Relaxed structures: PbSnTe2

Biaxial strain was applied to PbSnTe2 in the (001) plane. Positive strain is tensile. The atoms and the rest of the lattice relaxed, so that the only stress is the imposed one.

PbSnTe2 (P4/mmm), relaxed in MS-PBEl (VASP):
{"group": "P4/mmm", "cell": {"a": 4.54, "c": 6.439}, "sites": [["Pb", "1c", 0.5, 0.5, 0], ["Sn", "1b", 0, 0, 0.5], ["Te", "1a", 0, 0, 0], ["Te", "1d", 0.5, 0.5, 0.5]]}

PbSnTe2 (P4/mmm), -0.75% biaxial strain in the (001) plane, relaxed in r2SCAN (VASP):
{"group": "P4/mmm", "cell": {"a": 4.529, "c": 6.473}, "sites": [["Pb", "1c", 0.5, 0.5, 0], ["Sn", "1b", 0, 0, 0.5], ["Te", "1a", 0, 0, 0], ["Te", "1d", 0.5, 0.5, 0.5]]}

PbSnTe2 (P4/mmm), -0.75% biaxial strain in the (001) plane, relaxed in PBEsol (VASP):
{"group": "P4/mmm", "cell": {"a": 4.466, "c": 6.381}, "sites": [["Pb", "1c", 0.5, 0.5, 0], ["Sn", "1b", 0, 0, 0.5], ["Te", "1a", 0, 0, 0], ["Te", "1d", 0.5, 0.5, 0.5]]}

PbSnTe2 (P4/mmm), -0.75% biaxial strain in the (001) plane, relaxed in MS-PBEl (VASP):
{"group": "P2/m", "cell": {"a": 4.505, "b": 4.505, "c": 6.438, "beta": 90.08}, "sites": [["Pb", "1b", 0, 0.5, 0], ["Sn", "1g", 0.5, 0, 0.5], ["Te", "1d", 0.5, 0, 0], ["Te", "1f", 0, 0.5, 0.5]]}

PbSnTe2 (P4/mmm), -1.5% biaxial strain in the (001) plane, relaxed in r2SCAN (VASP):
{"group": "P2/m", "cell": {"a": 4.495, "b": 4.495, "c": 6.475, "beta": 90.01}, "sites": [["Pb", "1d", 0.5, 0, 0], ["Sn", "1f", 0, 0.5, 0.5], ["Te", "1b", 0, 0.5, 0], ["Te", "1g", 0.5, 0, 0.5]]}

PbSnTe2 (P4/mmm), -1.5% biaxial strain in the (001) plane, relaxed in PBEsol (VASP):
{"group": "P2/m", "cell": {"a": 4.432, "b": 4.432, "c": 6.384, "beta": 90.01}, "sites": [["Pb", "1c", 0, 0, 0.5], ["Sn", "1e", 0.5, 0.5, 0], ["Te", "1a", 0, 0, 0], ["Te", "1h", 0.5, 0.5, 0.5]]}

PbSnTe2 (P4/mmm), -2.25% biaxial strain in the (001) plane, relaxed in r2SCAN (VASP):
{"group": "P4/mmm", "cell": {"a": 4.461, "c": 6.478}, "sites": [["Pb", "1c", 0.5, 0.5, 0], ["Sn", "1b", 0, 0, 0.5], ["Te", "1a", 0, 0, 0], ["Te", "1d", 0.5, 0.5, 0.5]]}

PbSnTe2 (P4/mmm), -2.25% biaxial strain in the (001) plane, relaxed in PBEsol (VASP):
{"group": "P2/m", "cell": {"a": 4.398, "b": 4.398, "c": 6.387, "beta": 90.02}, "sites": [["Pb", "1c", 0, 0, 0.5], ["Sn", "1e", 0.5, 0.5, 0], ["Te", "1a", 0, 0, 0], ["Te", "1h", 0.5, 0.5, 0.5]]}

PbSnTe2 (P4/mmm), -2.25% biaxial strain in the (001) plane, relaxed in MS-PBEl (VASP):
{"group": "P2/m", "cell": {"a": 4.437, "b": 4.437, "c": 6.444, "beta": 90.08}, "sites": [["Pb", "1b", 0, 0.5, 0], ["Sn", "1g", 0.5, 0, 0.5], ["Te", "1d", 0.5, 0, 0], ["Te", "1f", 0, 0.5, 0.5]]}

PbSnTe2 (P4/mmm), -2.25% biaxial strain in the (001) plane, other dimensions held, relaxed in r2SCAN (VASP):
{"group": "P4/mmm", "cell": {"a": 4.461, "c": 6.47}, "sites": [["Pb", "1c", 0.5, 0.5, 0], ["Sn", "1b", 0, 0, 0.5], ["Te", "1a", 0, 0, 0], ["Te", "1d", 0.5, 0.5, 0.5]]}

PbSnTe2 (P4/mmm), -2.25% biaxial strain in the (001) plane, other dimensions held, relaxed in PBEsol (VASP):
{"group": "P4/mmm", "cell": {"a": 4.398, "c": 6.377}, "sites": [["Pb", "1c", 0.5, 0.5, 0], ["Sn", "1b", 0, 0, 0.5], ["Te", "1a", 0, 0, 0], ["Te", "1d", 0.5, 0.5, 0.5]]}

PbSnTe2 (P4/mmm), -2.25% biaxial strain in the (001) plane, other dimensions held, relaxed in MS-PBEl (VASP):
{"group": "P4/mmm", "cell": {"a": 4.437, "c": 6.444}, "sites": [["Pb", "1c", 0.5, 0.5, 0], ["Sn", "1b", 0, 0, 0.5], ["Te", "1a", 0, 0, 0], ["Te", "1d", 0.5, 0.5, 0.5]]}
